Relaxed structures: Ba3Sr3AgZn2

In Ba3Sr3AgZn2, one Zn atom in 6 was replaced by Ga, In or Hg. All runs used one cell of 27 atoms, in which the atoms and the lattice relaxed.

Ba3Sr3AgZn2 (P31m), relaxed in PBEsol (our DFT code):
{"group": "P31m", "cell": {"a": 8.665, "c": 5.223}, "sites": [["Ag", "1a", 0, 0, 0.9978], ["Ba", "3c", 0, 0.4049, 0.9989], ["Sr", "3c", 0, 0.742, 0.5], ["Zn", "2b", "1/3", "2/3", 0.5027]]}

Ba3Sr3AgZn2 (P31m), relaxed in r2SCAN (our DFT code):
{"group": "P31m", "cell": {"a": 8.845, "c": 5.376}, "sites": [["Ag", "1a", 0, 0, 0.0019], ["Ba", "3c", 0, 0.5982, 0.0011], ["Sr", "3c", 0, 0.261, 0.5003], ["Zn", "2b", "1/3", "2/3", 0.497]]}

Ba3Sr3AgZn2 (P31m), relaxed in MS1 (VASP):
{"group": "P31m", "cell": {"a": 9.082, "c": 5.24}, "sites": [["Ag", "1a", 0, 0, 0.0013], ["Ba", "3c", 0, 0.5978, 0.0015], ["Sr", "3c", 0, 0.2564, 0.5004], ["Zn", "2b", "1/3", "2/3", 0.4966]]}

Ba3Sr3AgZn2 (P31m), relaxed in HSE06 (our DFT code):
{"group": "P31m", "cell": {"a": 9.202, "c": 5.215}, "sites": [["Ag", "1a", 0, 0, 0.9995], ["Ba", "3c", 0, 0.4037, 0.9985], ["Sr", "3c", 0, 0.7452, 0.4995], ["Zn", "2b", "1/3", "2/3", 0.5031]]}

Ga substituting for Zn in Ba3Sr3AgZn2 (P31m), 1 in 6, relaxed in PBEsol (our DFT code):
{"group": "R3", "cell": {"a": 14.959, "c": 15.741}, "sites": [["Ag", "9b", 0.0036, 0.6684, 0.3328], ["Ba", "9b", 0.1932, 0.0611, 0.6668], ["Ba", "9b", 0.1935, 0.063, 0.3309], ["Ba", "9b", 0.1968, 0.4653, 0.6681], ["Ga", "3a", 0, 0, 0.4981], ["Sr", "9b", 0.0814, 0.5775, 0.8316], ["Sr", "9b", 0.0826, 0.8364, 0.8371], ["Sr", "9b", 0.0877, 0.8439, 0.4979], ["Zn", "3a", 0, 0, 0.1633], ["Zn", "3a", 0, 0, 0.8392], ["Zn", "9b", 0.001, 0.3367, 0.5013]]}

Ga substituting for Zn in Ba3Sr3AgZn2 (P31m), 1 in 6, relaxed in r2SCAN (our DFT code):
{"group": "R3", "cell": {"a": 15.209, "c": 16.297}, "sites": [["Ag", "9b", 0.0032, 0.6682, 0.3333], ["Ba", "9b", 0.1931, 0.0629, 0.6662], ["Ba", "9b", 0.1941, 0.0647, 0.332], ["Ba", "9b", 0.1976, 0.4647, 0.6685], ["Ga", "3a", 0, 0, 0.4974], ["Sr", "9b", 0.083, 0.5769, 0.8323], ["Sr", "9b", 0.0834, 0.8381, 0.8371], ["Sr", "9b", 0.0892, 0.8466, 0.4976], ["Zn", "3a", 0, 0, 0.1631], ["Zn", "3a", 0, 0, 0.8369], ["Zn", "9b", 0.0005, 0.3373, 0.5004]]}

Ga substituting for Zn in Ba3Sr3AgZn2 (P31m), 1 in 6, relaxed in HSE06 (our DFT code):
{"group": "R3", "cell": {"a": 15.766, "c": 15.875}, "sites": [["Ag", "9b", 0.0078, 0.6712, 0.0001], ["Ba", "9b", 0.1904, 0.0623, 0.9935], ["Ba", "9b", 0.1913, 0.0611, 0.3356], ["Ba", "9b", 0.1945, 0.4604, 0.3365], ["Ga", "3a", 0, 0, 0.1625], ["Sr", "9b", 0.0761, 0.5752, 0.495], ["Sr", "9b", 0.0796, 0.8324, 0.5084], ["Sr", "9b", 0.0862, 0.8473, 0.1631], ["Zn", "3a", 0, 0, 0.5143], ["Zn", "3a", 0, 0, 0.8194], ["Zn", "9b", 0.002, 0.339, 0.1691]]}

In substituting for Zn in Ba3Sr3AgZn2 (P31m), 1 in 6, relaxed in PBEsol (our DFT code):
{"group": "R3", "cell": {"a": 15.029, "c": 15.804}, "sites": [["Ag", "9b", 0.0003, 0.6687, 0.3327], ["Ba", "9b", 0.1948, 0.0619, 0.3331], ["Ba", "9b", 0.1964, 0.0638, 0.997], ["Ba", "9b", 0.1981, 0.4674, 0.3358], ["In", "3a", 0, 0, 0.1644], ["Sr", "9b", 0.0818, 0.5757, 0.8316], ["Sr", "9b", 0.082, 0.5792, 0.4989], ["Sr", "9b", 0.0847, 0.8394, 0.5028], ["Zn", "3a", 0, 0, 0.5051], ["Zn", "3a", 0, 0, 0.8309], ["Zn", "9b", 0.0029, 0.3339, 0.5013]]}

In substituting for Zn in Ba3Sr3AgZn2 (P31m), 1 in 6, relaxed in r2SCAN (our DFT code):
{"group": "R3", "cell": {"a": 15.281, "c": 16.367}, "sites": [["Ag", "9b", 0.0008, 0.6689, 0.6666], ["Ba", "9b", 0.1938, 0.0638, 0.6651], ["Ba", "9b", 0.1969, 0.0658, 0.3317], ["Ba", "9b", 0.1988, 0.4666, 0.6702], ["In", "3a", 0, 0, 0.4965], ["Sr", "9b", 0.0814, 0.5731, 0.1644], ["Sr", "9b", 0.0836, 0.579, 0.833], ["Sr", "9b", 0.086, 0.8424, 0.8364], ["Zn", "3a", 0, 0, 0.162], ["Zn", "3a", 0, 0, 0.8346], ["Zn", "9b", 0.0045, 0.3352, 0.8349]]}

In substituting for Zn in Ba3Sr3AgZn2 (P31m), 1 in 6, relaxed in HSE06 (our DFT code):
{"group": "R3", "cell": {"a": 15.912, "c": 15.816}, "sites": [["Ag", "9b", 0.0067, 0.669, 0.3332], ["Ba", "9b", 0.1915, 0.0609, 0.668], ["Ba", "9b", 0.1923, 0.0632, 0.3259], ["Ba", "9b", 0.1948, 0.4618, 0.6714], ["In", "3a", 0, 0, 0.4948], ["Sr", "9b", 0.0757, 0.5764, 0.8291], ["Sr", "9b", 0.0802, 0.8344, 0.8414], ["Sr", "9b", 0.0869, 0.5772, 0.1624], ["Zn", "3a", 0, 0, 0.1539], ["Zn", "3a", 0, 0, 0.8465], ["Zn", "9b", 0.0014, 0.3394, 0.5036]]}

Hg substituting for Zn in Ba3Sr3AgZn2 (P31m), 1 in 6, relaxed in PBEsol (our DFT code):
{"group": "R3", "cell": {"a": 15.011, "c": 15.725}, "sites": [["Ag", "9b", 0.0001, 0.6667, 0.666], ["Ba", "9b", 0.1979, 0.4678, 0], ["Ba", "9b", 0.1981, 0.4681, 0.6658], ["Ba", "9b", 0.1983, 0.4683, 0.3334], ["Hg", "3a", 0, 0, 0.1674], ["Sr", "9b", 0.0845, 0.5799, 0.8335], ["Sr", "9b", 0.0858, 0.8385, 0.833], ["Sr", "9b", 0.0861, 0.8393, 0.5003], ["Zn", "3a", 0, 0, 0.5014], ["Zn", "3a", 0, 0, 0.8333], ["Zn", "9b", 0.0004, 0.3335, 0.5007]]}

Hg substituting for Zn in Ba3Sr3AgZn2 (P31m), 1 in 6, relaxed in r2SCAN (our DFT code):
{"group": "R3", "cell": {"a": 15.267, "c": 16.271}, "sites": [["Ag", "9b", 0.0001, 0.6667, 0.3332], ["Ba", "9b", 0.1991, 0.0652, 0.6666], ["Ba", "9b", 0.1993, 0.0652, 0.0004], ["Ba", "9b", 0.1993, 0.4674, 0.9996], ["Hg", "3a", 0, 0, 0.4997], ["Sr", "9b", 0.0853, 0.5785, 0.1666], ["Sr", "9b", 0.087, 0.8407, 0.1666], ["Sr", "9b", 0.0874, 0.5791, 0.5003], ["Zn", "3a", 0, 0, 0.1664], ["Zn", "3a", 0, 0, 0.8339], ["Zn", "9b", 0.0003, 0.3336, 0.8333]]}

Hg substituting for Zn in Ba3Sr3AgZn2 (P31m), 1 in 6, relaxed in MS1 (VASP):
{"group": "R3", "cell": {"a": 15.737, "c": 15.728}, "sites": [["Ag", "9b", 0.0021, 0.6684, 0.9997], ["Ba", "9b", 0.197, 0.0646, 0.9976], ["Ba", "9b", 0.1981, 0.4656, 0.3334], ["Ba", "9b", 0.1986, 0.0648, 0.3343], ["Hg", "3a", 0, 0, 0.1688], ["Sr", "9b", 0.0837, 0.5799, 0.4978], ["Sr", "9b", 0.0842, 0.8363, 0.5022], ["Sr", "9b", 0.0858, 0.8394, 0.1664], ["Zn", "3a", 0, 0, 0.5061], ["Zn", "3a", 0, 0, 0.8301], ["Zn", "9b", 0.0001, 0.3356, 0.167]]}

Hg substituting for Zn in Ba3Sr3AgZn2 (P31m), 1 in 6, relaxed in HSE06 (our DFT code):
{"group": "R3", "cell": {"a": 15.943, "c": 15.693}, "sites": [["Ag", "9b", 0.0017, 0.6681, 0.3334], ["Ba", "9b", 0.1973, 0.0638, 0.3312], ["Ba", "9b", 0.1979, 0.4662, 0.6668], ["Ba", "9b", 0.1986, 0.064, 0.6678], ["Hg", "3a", 0, 0, 0.5006], ["Sr", "9b", 0.0835, 0.5805, 0.8314], ["Sr", "9b", 0.0841, 0.8359, 0.8352], ["Sr", "9b", 0.0848, 0.8377, 0.4998], ["Zn", "3a", 0, 0, 0.1626], ["Zn", "3a", 0, 0, 0.8384], ["Zn", "9b", 0.0004, 0.3327, 0.8337]]}
